Relaxed structures: FePd

In FePd at 10 GPa, every Pd atom was replaced by Ni or Pt. Each began in the structure of FePd, and the atoms and the lattice relaxed at 10 GPa within its symmetry.

FePd (P4/mmm), at 10 GPa, spin-polarized, relaxed in AM05 (VASP):
{"group": "P4/mmm", "cell": {"a": 2.621, "c": 3.649}, "sites": [["Fe", "1a", 0, 0, 0], ["Pd", "1d", 0.5, 0.5, 0.5]]}

FeNi (P4/mmm), at 10 GPa, spin-polarized, relaxed in PBEsol (Quantum ESPRESSO):
{"group": "P4/mmm", "cell": {"a": 2.434, "c": 3.483}, "sites": [["Fe", "1a", 0, 0, 0], ["Ni", "1d", 0.5, 0.5, 0.5]]}

FeNi (P4/mmm), at 10 GPa, spin-polarized, relaxed in AM05 (VASP):
{"group": "P4/mmm", "cell": {"a": 2.43, "c": 3.482}, "sites": [["Fe", "1a", 0, 0, 0], ["Ni", "1d", 0.5, 0.5, 0.5]]}

FeNi (P4/mmm), at 10 GPa, spin-polarized, relaxed in r2SCAN (VASP):
{"group": "P4/mmm", "cell": {"a": 2.468, "c": 3.495}, "sites": [["Fe", "1a", 0, 0, 0], ["Ni", "1d", 0.5, 0.5, 0.5]]}

FePt (P4/mmm), at 10 GPa, spin-polarized, relaxed in PBEsol (Quantum ESPRESSO):
{"group": "P4/mmm", "cell": {"a": 2.65, "c": 3.667}, "sites": [["Fe", "1a", 0, 0, 0], ["Pt", "1d", 0.5, 0.5, 0.5]]}

FePt (P4/mmm), at 10 GPa, spin-polarized, relaxed in AM05 (VASP):
{"group": "P4/mmm", "cell": {"a": 2.645, "c": 3.664}, "sites": [["Fe", "1a", 0, 0, 0], ["Pt", "1d", 0.5, 0.5, 0.5]]}

FePt (P4/mmm), at 10 GPa, spin-polarized, relaxed in r2SCAN (VASP):
{"group": "P4/mmm", "cell": {"a": 2.692, "c": 3.683}, "sites": [["Fe", "1a", 0, 0, 0], ["Pt", "1d", 0.5, 0.5, 0.5]]}
